Trigonal In4Al3As2Bi5 from first principles

In4Al3As2Bi5 was derived from In4Al3As2Sb5 (R3m; itself made from InSb by substitution) by replacing Sb by Bi.

r2SCAN: meta-GGA DFT (our DFT code), gave the structure
PBEsol: plane-wave DFT (our DFT code), relaxed for itself
PET-OMat-S: machine-learned potential, relaxed for itself

Computing times, on virtual CPUs of a shared AMD EPYC server
Method | k-points | One run
r2SCAN (our DFT code) | 7×7×7 | 2.7 min on 2 CPUs
PBEsol (our DFT code) | 7×7×7 | 2.9 min on 1 CPU
OFR2 (VASP) | 7×7×7 | not given
LAK (VASP) | 7×7×7 | not given
HSE06 (our DFT code) | 4×4×4 | 94 s on 6 CPUs
CAM-B3LYP (our DFT code) | 4×4×4 | 2.1 min on 6 CPUs
PET-OMat-S | n/a | under 1 s on 1 CPU
One run is the wall time to compute the 14-atom cell from scratch, at fixed geometry with those k-points, plus any analysis of its bands, orbitals and charges, which differs between methods. Semilocal runs correct the energies, forces and stresses of HSE06 (our DFT code) and CAM-B3LYP (our DFT code) for a coarse k-mesh, and a single run's time leaves them out.

The crystal is trigonal (R3m). Its primitive cell in POSCAR format:
In4Al3As2Bi5
1.0
0 3.9142 2.2599
0 0 4.5198
25.9879 1.3047 -2.2599
Al As In Bi
3 2 4 5
Direct
0.8536 0.2928 0.4392
0.1398 0.7204 0.5806
0.4334 0.1333 0.6999
0.9645 0.071 0.1066
0.108 0.784 0.6759
0.9984 0.0032 0.0048
0.2878 0.4243 0.1365
0.5692 0.8616 0.2925
0.7169 0.5662 0.8493
0.2504 0.4991 0.2487
0.5319 0.9363 0.4044
0.8183 0.3634 0.5451
0.3981 0.2039 0.8058
0.6798 0.6404 0.9606

Property | r2SCAN | PBEsol | PET-OMat-S
Formation energy (eV/atom) | −0.106 | 0.031 | 0.007
Volume per atom (Å³) | 32.84 | 32.45 | 34.20
Bulk modulus (GPa) | n/a | 43 | 37
Shear modulus (GPa) | n/a | 17 | 17
Debye temperature from elasticity (K) | n/a | 173 | 174
Highest TO phonon at Γ (cm⁻¹) | 339 | 331 | 323

It has no band gap in r2SCAN. It has none in HSE06 either.

At 0 K, r2SCAN finds no imaginary vibration at the zone centre, though PET-OMat-S finds a vibration that is very soft or unstable.